BaZn2GeSn (I4mm)

This crystal was derived from BaZn2AlSn (I4mm) by replacing Al by Ge.

Method
The DFT code relaxed the cell in r2SCAN, with the DFT code's soft PAW datasets, plane waves to 500 eV, Gaussian smearing of 0.1 eV. A copy was also relaxed with PBEsol.

Computing times, on virtual CPUs of a shared AMD EPYC server
Method | k-points | One run
r2SCAN | 9×9×9 | 90 s on 1 CPU
PBEsol | 9×9×9 | 53 s on 1 CPU
r2SCAN+SOC | 9×9×9 | 2.7 min on 1 CPU
HSE06 | 7×7×7 | 2 min on 4 CPUs
One run is the wall time to compute the 5-atom cell from scratch, at fixed geometry with those k-points, plus any analysis of its bands, orbitals and charges, which differs between methods.

The plasma energy is the unscreened one, from the bands' slopes on the Fermi surface, which was sampled on a fine grid of its own, and not on the k-mesh. It is not the plasmon's energy, which is shifted by transitions between bands. Among metals that have been measured, Drude fits to optical data mostly come within 10% of such values for simple and noble metals. They are up to about 40% lower for transition metals and their compounds, and lower still for strongly correlated ones. The mean over directions is a root mean square. The product ρλ of resistivity and mean free path follows from the Fermi surface alone, which was sampled on a fine grid of its own, and not on the k-mesh. It assumes one mean free path λ for all electrons, and gives neither ρ nor λ by itself. The smaller it is, the less resistivity a thin film's or wire's surfaces add. As a guide to real films it is rough: among metals that have been measured, fits to resistivity against thickness match it for some, and are larger for most, at times tenfold. The mean over directions is a harmonic one, and can be far from the value in any one direction: here the values in the basal plane and along c differ by a factor of up to 1.8.

Structure
data_BaZn2GeSn
_symmetry_space_group_name_H-M 'I4mm'
_symmetry_Int_Tables_number 107
_cell_length_a 4.679
_cell_length_b 4.679
_cell_length_c 10.862
_cell_angle_alpha 90
_cell_angle_beta 90
_cell_angle_gamma 90
loop_
_atom_site_label
_atom_site_fract_x
_atom_site_fract_y
_atom_site_fract_z
Ge1 0 0 0.376
Zn1 0 0.5 0.2608
Sn1 0 0 0.6288
Ba1 0 0 0.0004

Properties
Property | r2SCAN | PBEsol
Formation energy (eV/atom) | −0.431 | −0.411
Volume per atom (Å³) | 23.78 | 22.99
Drude plasma energy (mean over directions), in eV | 3.39 | 3.46
Resistivity times mean free path, ρλ (mean over directions), in 10⁻¹⁶ Ω m² | 35.3 | 31.1

It has no band gap in r2SCAN. It has none in HSE06 either.

Stability
At 0 K, PBEsol finds an imaginary vibration in a supercell of 135 atoms, which may only come from too few k-points.